Relaxed structures: UPt2Si2

In UPt2Si2, one U atom in 6 was replaced by Nb or Lu. All runs used one cell of 30 atoms, in which the atoms and the lattice relaxed.

UPt2Si2 (Fmmm), spin-polarized, relaxed in PBEsol:
{"group": "Fmmm", "cell": {"a": 5.556, "b": 5.782, "c": 10.276}, "sites": [["Pt", "8f", 0.25, 0.25, 0.25], ["Si", "8i", 0, 0, 0.3886], ["U", "4a", 0, 0, 0]]}

UPt2Si2 (Fmmm), spin-polarized, relaxed in r2SCAN (doubtful: it relaxed to a cell whose proportions differ from the given one's by over 8%):
{"group": "Fmmm", "cell": {"a": 5.563, "b": 6.214, "c": 10.049}, "sites": [["Pt", "8f", 0.25, 0.25, 0.25], ["Si", "8i", 0, 0, 0.3824], ["U", "4a", 0, 0, 0]]}

Nb substituting for U in UPt2Si2 (Fmmm), 1 in 6, spin-polarized, relaxed in PBEsol:
{"group": "Cmmm", "cell": {"a": 5.809, "b": 16.554, "c": 10.201}, "sites": [["Nb", "2a", 0, 0, 0], ["Pt", "8m", 0.25, 0.25, 0.2498], ["Pt", "16r", 0.2494, 0.4172, 0.2463], ["Si", "4k", 0, 0, 0.3881], ["Si", "4l", 0, 0.5, 0.1104], ["Si", "8n", 0, 0.1642, 0.1116], ["Si", "8n", 0, 0.3341, 0.3872], ["U", "2c", 0, 0.5, 0.5], ["U", "4i", 0, 0.331, 0], ["U", "4j", 0, 0.1669, 0.5]]}

Lu substituting for U in UPt2Si2 (Fmmm), 1 in 6, spin-polarized, relaxed in PBEsol:
{"group": "Cmmm", "cell": {"a": 5.818, "b": 16.641, "c": 10.219}, "sites": [["Lu", "2a", 0, 0, 0], ["Pt", "8m", 0.25, 0.25, 0.251], ["Pt", "16r", 0.2494, 0.4165, 0.2471], ["Si", "4k", 0, 0, 0.3876], ["Si", "4l", 0, 0.5, 0.1114], ["Si", "8n", 0, 0.1672, 0.112], ["Si", "8n", 0, 0.3339, 0.3881], ["U", "2c", 0, 0.5, 0.5], ["U", "4i", 0, 0.3327, 0], ["U", "4j", 0, 0.1667, 0.5]]}

Lu substituting for U in UPt2Si2 (Fmmm), 1 in 6, spin-polarized, relaxed in r2SCAN (doubtful):
{"group": "Cmmm", "cell": {"a": 6.226, "b": 16.745, "c": 9.938}, "sites": [["Lu", "2a", 0, 0, 0], ["Pt", "8m", 0.25, 0.25, 0.2545], ["Pt", "16r", 0.2458, 0.0832, 0.2469], ["Si", "4k", 0, 0, 0.3827], ["Si", "4l", 0, 0.5, 0.1187], ["Si", "8n", 0, 0.168, 0.1175], ["Si", "8n", 0, 0.3356, 0.3819], ["U", "2c", 0, 0.5, 0.5], ["U", "4i", 0, 0.333, 0], ["U", "4j", 0, 0.1664, 0.5]]}
